Relaxed structures: MgGeO3

In MgGeO3, one Mg atom in 8 was replaced by Si or Ru. All runs used one cell of 40 atoms, in which the atoms and the lattice relaxed.

Si substituting for Mg in MgGeO3 (R-3), 1 in 8, relaxed in HSE06:
{"group": "R3", "cell": {"a": 9.861, "c": 14.157}, "sites": [["Ge", "3a", 0, 0, 0.3477], ["Ge", "3a", 0, 0, 0.6542], ["Ge", "9b", 0.0026, 0.5017, 0.3399], ["Ge", "9b", 0.1633, 0.8292, 0.9897], ["Mg", "3a", 0, 0, 0.8571], ["Mg", "9b", 0.0014, 0.5035, 0.1381], ["Mg", "9b", 0.0056, 0.5038, 0.8612], ["O", "9b", 0.0019, 0.6921, 0.079], ["O", "9b", 0.0062, 0.1725, 0.0674], ["O", "9b", 0.0117, 0.1591, 0.7406], ["O", "9b", 0.0186, 0.3485, 0.5909], ["O", "9b", 0.0215, 0.847, 0.5897], ["O", "9b", 0.1518, 0.676, 0.5874], ["O", "9b", 0.1607, 0.16, 0.2739], ["O", "9b", 0.1782, 0.4843, 0.0825], ["Si", "3a", 0, 0, 0.1203]]}

Si substituting for Mg in MgGeO3 (R-3), 1 in 8, relaxed in PBEsol:
{"group": "R3", "cell": {"a": 9.933, "c": 14.087}, "sites": [["Ge", "3a", 0, 0, 0.3474], ["Ge", "3a", 0, 0, 0.6537], ["Ge", "9b", 0.0027, 0.5022, 0.3417], ["Ge", "9b", 0.164, 0.8297, 0.9884], ["Mg", "3a", 0, 0, 0.8574], ["Mg", "9b", 0.0009, 0.5024, 0.1389], ["Mg", "9b", 0.0037, 0.5024, 0.8603], ["O", "9b", 0.0038, 0.691, 0.0794], ["O", "9b", 0.0068, 0.1746, 0.0715], ["O", "9b", 0.0117, 0.1582, 0.7421], ["O", "9b", 0.02, 0.348, 0.5897], ["O", "9b", 0.0215, 0.8466, 0.5889], ["O", "9b", 0.1531, 0.6765, 0.5877], ["O", "9b", 0.16, 0.1568, 0.269], ["O", "9b", 0.1782, 0.4856, 0.0817], ["Si", "3a", 0, 0, 0.1237]]}

Si substituting for Mg in MgGeO3 (R-3), 1 in 8, relaxed in r2SCAN:
{"group": "R3", "cell": {"a": 9.878, "c": 14.145}, "sites": [["Ge", "3a", 0, 0, 0.3479], ["Ge", "3a", 0, 0, 0.6537], ["Ge", "9b", 0.0029, 0.502, 0.3404], ["Ge", "9b", 0.1635, 0.8293, 0.9892], ["Mg", "3a", 0, 0, 0.8564], ["Mg", "9b", 0.0013, 0.5032, 0.1389], ["Mg", "9b", 0.0059, 0.5039, 0.8604], ["O", "9b", 0.0021, 0.6916, 0.0794], ["O", "9b", 0.0063, 0.1724, 0.0683], ["O", "9b", 0.0114, 0.1588, 0.741], ["O", "9b", 0.0187, 0.3482, 0.5903], ["O", "9b", 0.0211, 0.8466, 0.5893], ["O", "9b", 0.1523, 0.6761, 0.5874], ["O", "9b", 0.1605, 0.1599, 0.2733], ["O", "9b", 0.1778, 0.4843, 0.0826], ["Si", "3a", 0, 0, 0.1201]]}

Ru substituting for Mg in MgGeO3 (R-3), 1 in 8, relaxed in HSE06:
{"group": "R3", "cell": {"a": 9.871, "c": 13.838}, "sites": [["Ge", "3a", 0, 0, 0.3519], ["Ge", "3a", 0, 0, 0.6536], ["Ge", "9b", 0.0007, 0.5014, 0.3444], ["Ge", "9b", 0.002, 0.5004, 0.654], ["Mg", "3a", 0, 0, 0.8587], ["Mg", "9b", 0.0025, 0.5013, 0.8573], ["Mg", "9b", 0.1671, 0.8328, 0.474], ["O", "9b", 0.0079, 0.188, 0.0742], ["O", "9b", 0.009, 0.6882, 0.0758], ["O", "9b", 0.0132, 0.158, 0.7426], ["O", "9b", 0.0201, 0.3459, 0.5888], ["O", "9b", 0.021, 0.8458, 0.5891], ["O", "9b", 0.1531, 0.6754, 0.5883], ["O", "9b", 0.1569, 0.1478, 0.2604], ["O", "9b", 0.1767, 0.022, 0.412], ["Ru", "3a", 0, 0, 0.1531]]}

Ru substituting for Mg in MgGeO3 (R-3), 1 in 8, relaxed in PBEsol:
{"group": "R3", "cell": {"a": 9.921, "c": 13.851}, "sites": [["Ge", "3a", 0, 0, 0.353], ["Ge", "3a", 0, 0, 0.653], ["Ge", "9b", 0.0007, 0.5018, 0.3449], ["Ge", "9b", 0.002, 0.5002, 0.6533], ["Mg", "3a", 0, 0, 0.8587], ["Mg", "9b", 0.0033, 0.5017, 0.8571], ["Mg", "9b", 0.1672, 0.3344, 0.4742], ["O", "9b", 0.0079, 0.1864, 0.0753], ["O", "9b", 0.0099, 0.6879, 0.0761], ["O", "9b", 0.0131, 0.1578, 0.7435], ["O", "9b", 0.0201, 0.3452, 0.5883], ["O", "9b", 0.0208, 0.8452, 0.5884], ["O", "9b", 0.1532, 0.6758, 0.5874], ["O", "9b", 0.155, 0.1466, 0.2594], ["O", "9b", 0.1776, 0.0222, 0.4129], ["Ru", "3a", 0, 0, 0.153]]}

Ru substituting for Mg in MgGeO3 (R-3), 1 in 8, relaxed in r2SCAN:
{"group": "R3", "cell": {"a": 9.888, "c": 13.845}, "sites": [["Ge", "3a", 0, 0, 0.3525], ["Ge", "3a", 0, 0, 0.6532], ["Ge", "9b", 0.0009, 0.5016, 0.3446], ["Ge", "9b", 0.002, 0.5003, 0.6536], ["Mg", "3a", 0, 0, 0.8582], ["Mg", "9b", 0.0026, 0.5013, 0.8569], ["Mg", "9b", 0.1672, 0.8328, 0.4744], ["O", "9b", 0.0079, 0.1884, 0.0745], ["O", "9b", 0.009, 0.688, 0.0762], ["O", "9b", 0.0128, 0.1579, 0.7429], ["O", "9b", 0.0198, 0.3455, 0.5884], ["O", "9b", 0.0207, 0.8454, 0.5887], ["O", "9b", 0.1535, 0.6755, 0.5881], ["O", "9b", 0.1568, 0.1483, 0.2604], ["O", "9b", 0.1767, 0.0217, 0.4124], ["Ru", "3a", 0, 0, 0.1528]]}
